Relaxed structures: ZnIn2S4

In ZnIn2S4, one Zn atom in 4 was replaced by Li or Cu. All runs used one cell of 28 atoms, in which the atoms and the lattice relaxed.

Cu substituting for Zn in ZnIn2S4 (I41/amd), 1 in 4, relaxed in PBEsol (VASP):
{"group": "P-4m2", "cell": {"a": 7.443, "c": 10.603}, "sites": [["Cu", "1c", 0.5, 0.5, 0.5], ["In", "4j", 0, 0.2523, 0.375], ["In", "4k", 0.2503, 0.5, 0.1271], ["S", "4j", 0, 0.2424, 0.6209], ["S", "4j", 0, 0.2567, 0.1294], ["S", "4k", 0.2483, 0.5, 0.3737], ["S", "4k", 0.2564, 0.5, 0.8799], ["Zn", "1a", 0, 0, 0], ["Zn", "2g", 0, 0.5, 0.7501]]}
